Relaxed structures: ScGaO3

In ScGaO3, one Sc atom in 8 (site 1 of 2) was replaced by Ti or Sn. All runs used one cell of 40 atoms, in which the atoms and the lattice relaxed.

ScGaO3 (R3), relaxed in HSE06 (our DFT code):
{"group": "R3", "cell": {"a": 5.144, "c": 14.746}, "sites": [["Ga", "3a", 0, 0, 0.002], ["Ga", "3a", 0, 0, 0.6952], ["O", "9b", 0.0139, 0.6321, 0.2621], ["O", "9b", 0.0245, 0.3482, 0.0719], ["Sc", "3a", 0, 0, 0.2999], ["Sc", "3a", 0, 0, 0.5007]]}

ScGaO3 (R3), relaxed in BEEF-vdW (VASP):
{"group": "R3", "cell": {"a": 5.228, "c": 14.881}, "sites": [["Ga", "3a", 0, 0, 0.0014], ["Ga", "3a", 0, 0, 0.6978], ["O", "9b", 0.0129, 0.6338, 0.2612], ["O", "9b", 0.025, 0.3483, 0.0725], ["Sc", "3a", 0, 0, 0.2987], ["Sc", "3a", 0, 0, 0.5012]]}

ScGaO3 (R3), relaxed in r2SCAN+D3(BJ)-ATM (our DFT code):
{"group": "R3", "cell": {"a": 5.143, "c": 14.657}, "sites": [["Ga", "3a", 0, 0, 0.0024], ["Ga", "3a", 0, 0, 0.6958], ["O", "9b", 0.0125, 0.6305, 0.2619], ["O", "9b", 0.0235, 0.3468, 0.0726], ["Sc", "3a", 0, 0, 0.2981], ["Sc", "3a", 0, 0, 0.5002]]}

Ti substituting for Sc (site 1 of 2) in ScGaO3 (R3), 1 in 8, spin-polarized, relaxed in HSE06 (our DFT code):
{"group": "R3", "cell": {"a": 10.277, "c": 14.737}, "sites": [["Ga", "3a", 0, 0, 0.697], ["Ga", "3a", 0, 0, 0.9998], ["Ga", "9b", 0.0006, 0.5001, 0.6941], ["Ga", "9b", 0.1664, 0.8329, 0.3355], ["O", "9b", 0.0042, 0.3453, 0.4052], ["O", "9b", 0.0049, 0.8438, 0.4058], ["O", "9b", 0.0084, 0.8286, 0.7387], ["O", "9b", 0.0237, 0.6727, 0.928], ["O", "9b", 0.0253, 0.176, 0.9275], ["O", "9b", 0.1561, 0.4821, 0.9312], ["O", "9b", 0.1608, 0.0183, 0.5952], ["O", "9b", 0.1721, 0.6791, 0.7367], ["Sc", "3a", 0, 0, 0.501], ["Sc", "9b", 0.0004, 0.5003, 0.2991], ["Sc", "9b", 0.1691, 0.8299, 0.8337], ["Ti", "3a", 0, 0, 0.3099]]}

Ti substituting for Sc (site 1 of 2) in ScGaO3 (R3), 1 in 8, spin-polarized, relaxed in PBEsol (our DFT code):
{"group": "R3", "cell": {"a": 10.287, "c": 14.664}, "sites": [["Ga", "3a", 0, 0, 0.6972], ["Ga", "3a", 0, 0, 0.9996], ["Ga", "9b", 0.0012, 0.5007, 0.6947], ["Ga", "9b", 0.1663, 0.8324, 0.3363], ["O", "9b", 0.0044, 0.3454, 0.4059], ["O", "9b", 0.0052, 0.8436, 0.4065], ["O", "9b", 0.0094, 0.8286, 0.7395], ["O", "9b", 0.0234, 0.6723, 0.9273], ["O", "9b", 0.0254, 0.1765, 0.9267], ["O", "9b", 0.1585, 0.4849, 0.9311], ["O", "9b", 0.1617, 0.019, 0.5948], ["O", "9b", 0.1732, 0.6802, 0.7369], ["Sc", "3a", 0, 0, 0.5003], ["Sc", "9b", 0.0007, 0.5004, 0.2976], ["Sc", "9b", 0.1693, 0.8294, 0.8334], ["Ti", "3a", 0, 0, 0.3101]]}

Ti substituting for Sc (site 1 of 2) in ScGaO3 (R3), 1 in 8, spin-polarized, relaxed in r2SCAN (our DFT code):
{"group": "R3", "cell": {"a": 10.291, "c": 14.695}, "sites": [["Ga", "3a", 0, 0, 0.6972], ["Ga", "3a", 0, 0, 0.9999], ["Ga", "9b", 0.0008, 0.5004, 0.6946], ["Ga", "9b", 0.1664, 0.8326, 0.3361], ["O", "9b", 0.0043, 0.3447, 0.4057], ["O", "9b", 0.0051, 0.8428, 0.4063], ["O", "9b", 0.0083, 0.8286, 0.7392], ["O", "9b", 0.0238, 0.6721, 0.9278], ["O", "9b", 0.0256, 0.1759, 0.9273], ["O", "9b", 0.1565, 0.483, 0.9315], ["O", "9b", 0.1616, 0.0192, 0.5951], ["O", "9b", 0.1726, 0.679, 0.7368], ["Sc", "3a", 0, 0, 0.5002], ["Sc", "9b", 0.0005, 0.5004, 0.2976], ["Sc", "9b", 0.1692, 0.8296, 0.8333], ["Ti", "3a", 0, 0, 0.3092]]}

Ti substituting for Sc (site 1 of 2) in ScGaO3 (R3), 1 in 8, spin-polarized, relaxed in BEEF-vdW (VASP):
{"group": "R3", "cell": {"a": 10.449, "c": 14.864}, "sites": [["Ga", "3a", 0, 0, 0.6994], ["Ga", "3a", 0, 0, 0.9996], ["Ga", "9b", 0.0011, 0.5003, 0.6973], ["Ga", "9b", 0.1662, 0.8324, 0.335], ["O", "9b", 0.0046, 0.3454, 0.4059], ["O", "9b", 0.0052, 0.8436, 0.4059], ["O", "9b", 0.0089, 0.8287, 0.7392], ["O", "9b", 0.0218, 0.6718, 0.9266], ["O", "9b", 0.0245, 0.1761, 0.9268], ["O", "9b", 0.1586, 0.4851, 0.9304], ["O", "9b", 0.1618, 0.0177, 0.594], ["O", "9b", 0.1727, 0.6799, 0.7372], ["Sc", "3a", 0, 0, 0.5009], ["Sc", "9b", 0.0005, 0.5002, 0.2978], ["Sc", "9b", 0.1686, 0.8296, 0.8344], ["Ti", "3a", 0, 0, 0.3084]]}

Ti substituting for Sc (site 1 of 2) in ScGaO3 (R3), 1 in 8, spin-polarized, relaxed in r2SCAN+D3(BJ)-ATM (our DFT code):
{"group": "R3", "cell": {"a": 10.275, "c": 14.644}, "sites": [["Ga", "3a", 0, 0, 0.6976], ["Ga", "3a", 0, 0, 0.9999], ["Ga", "9b", 0.0008, 0.5004, 0.6948], ["Ga", "9b", 0.1664, 0.8326, 0.3362], ["O", "9b", 0.0044, 0.3446, 0.4058], ["O", "9b", 0.0052, 0.8427, 0.4067], ["O", "9b", 0.0082, 0.8285, 0.7394], ["O", "9b", 0.0238, 0.6719, 0.9277], ["O", "9b", 0.0255, 0.1757, 0.927], ["O", "9b", 0.1564, 0.4831, 0.9314], ["O", "9b", 0.1617, 0.0194, 0.595], ["O", "9b", 0.1727, 0.6789, 0.7369], ["Sc", "3a", 0, 0, 0.5002], ["Sc", "9b", 0.0005, 0.5003, 0.2971], ["Sc", "9b", 0.1692, 0.8296, 0.8332], ["Ti", "3a", 0, 0, 0.309]]}

Sn substituting for Sc (site 1 of 2) in ScGaO3 (R3), 1 in 8, spin-polarized, relaxed in HSE06 (our DFT code):
{"group": "R3", "cell": {"a": 10.341, "c": 14.713}, "sites": [["Ga", "3a", 0, 0, 0.0048], ["Ga", "3a", 0, 0, 0.6913], ["Ga", "9b", 0.0016, 0.4983, 0.6972], ["Ga", "9b", 0.1679, 0.8312, 0.3356], ["O", "9b", 0.0046, 0.8454, 0.4025], ["O", "9b", 0.0061, 0.8292, 0.7383], ["O", "9b", 0.0061, 0.3492, 0.4075], ["O", "9b", 0.022, 0.6721, 0.9279], ["O", "9b", 0.0235, 0.1705, 0.9305], ["O", "9b", 0.1358, 0.4606, 0.9315], ["O", "9b", 0.1571, 0.0148, 0.5948], ["O", "9b", 0.1695, 0.6786, 0.74], ["Sc", "3a", 0, 0, 0.4973], ["Sc", "9b", 0.0068, 0.5058, 0.5011], ["Sc", "9b", 0.1667, 0.3343, 0.6335], ["Sn", "3a", 0, 0, 0.2854]]}

Sn substituting for Sc (site 1 of 2) in ScGaO3 (R3), 1 in 8, spin-polarized, relaxed in PBEsol (our DFT code):
{"group": "R3", "cell": {"a": 10.353, "c": 14.647}, "sites": [["Ga", "3a", 0, 0, 0.0057], ["Ga", "3a", 0, 0, 0.6919], ["Ga", "9b", 0.0019, 0.4988, 0.6972], ["Ga", "9b", 0.1678, 0.8311, 0.3361], ["O", "9b", 0.005, 0.8447, 0.4042], ["O", "9b", 0.0064, 0.8292, 0.7389], ["O", "9b", 0.0065, 0.3494, 0.4077], ["O", "9b", 0.022, 0.6721, 0.9278], ["O", "9b", 0.0236, 0.1703, 0.93], ["O", "9b", 0.1353, 0.4606, 0.93], ["O", "9b", 0.1575, 0.015, 0.5942], ["O", "9b", 0.1703, 0.6793, 0.741], ["Sc", "3a", 0, 0, 0.4977], ["Sc", "9b", 0.007, 0.5062, 0.5007], ["Sc", "9b", 0.1664, 0.3344, 0.632], ["Sn", "3a", 0, 0, 0.2856]]}

Sn substituting for Sc (site 1 of 2) in ScGaO3 (R3), 1 in 8, spin-polarized, relaxed in r2SCAN (our DFT code):
{"group": "R3", "cell": {"a": 10.355, "c": 14.68}, "sites": [["Ga", "3a", 0, 0, 0.0052], ["Ga", "3a", 0, 0, 0.6917], ["Ga", "9b", 0.0014, 0.498, 0.6974], ["Ga", "9b", 0.168, 0.8312, 0.336], ["O", "9b", 0.0049, 0.845, 0.403], ["O", "9b", 0.0054, 0.8291, 0.7387], ["O", "9b", 0.0063, 0.3489, 0.408], ["O", "9b", 0.0217, 0.6709, 0.9276], ["O", "9b", 0.0238, 0.1701, 0.9304], ["O", "9b", 0.1355, 0.4601, 0.9318], ["O", "9b", 0.1576, 0.0153, 0.5947], ["O", "9b", 0.1695, 0.6781, 0.7404], ["Sc", "3a", 0, 0, 0.4972], ["Sc", "9b", 0.0068, 0.5062, 0.5007], ["Sc", "9b", 0.1668, 0.3344, 0.632], ["Sn", "3a", 0, 0, 0.2842]]}

Sn substituting for Sc (site 1 of 2) in ScGaO3 (R3), 1 in 8, spin-polarized, relaxed in BEEF-vdW (VASP):
{"group": "R3", "cell": {"a": 10.518, "c": 14.845}, "sites": [["Ga", "3a", 0, 0, 0.004], ["Ga", "3a", 0, 0, 0.6928], ["Ga", "9b", 0.0011, 0.4977, 0.7005], ["Ga", "9b", 0.1676, 0.8307, 0.3351], ["O", "9b", 0.0052, 0.8439, 0.4045], ["O", "9b", 0.0059, 0.8293, 0.7387], ["O", "9b", 0.0064, 0.3498, 0.4079], ["O", "9b", 0.0202, 0.6712, 0.9266], ["O", "9b", 0.0215, 0.1695, 0.9292], ["O", "9b", 0.1359, 0.4603, 0.9304], ["O", "9b", 0.1573, 0.0139, 0.5939], ["O", "9b", 0.1698, 0.6784, 0.7408], ["Sc", "3a", 0, 0, 0.4974], ["Sc", "9b", 0.0089, 0.5076, 0.5015], ["Sc", "9b", 0.1666, 0.3342, 0.6321], ["Sn", "3a", 0, 0, 0.2825]]}

Sn substituting for Sc (site 1 of 2) in ScGaO3 (R3), 1 in 8, spin-polarized, relaxed in r2SCAN+D3(BJ)-ATM (our DFT code):
{"group": "R3", "cell": {"a": 10.339, "c": 14.627}, "sites": [["Ga", "3a", 0, 0, 0.0055], ["Ga", "3a", 0, 0, 0.6918], ["Ga", "9b", 0.0014, 0.498, 0.6978], ["Ga", "9b", 0.168, 0.8312, 0.3361], ["O", "9b", 0.005, 0.845, 0.403], ["O", "9b", 0.0053, 0.8291, 0.7389], ["O", "9b", 0.0065, 0.3488, 0.4082], ["O", "9b", 0.0216, 0.6707, 0.9274], ["O", "9b", 0.0239, 0.1699, 0.9303], ["O", "9b", 0.1353, 0.4601, 0.9315], ["O", "9b", 0.1577, 0.0155, 0.5945], ["O", "9b", 0.1696, 0.6781, 0.7407], ["Sc", "3a", 0, 0, 0.4969], ["Sc", "9b", 0.0069, 0.5063, 0.5007], ["Sc", "9b", 0.1667, 0.3344, 0.6316], ["Sn", "3a", 0, 0, 0.2835]]}
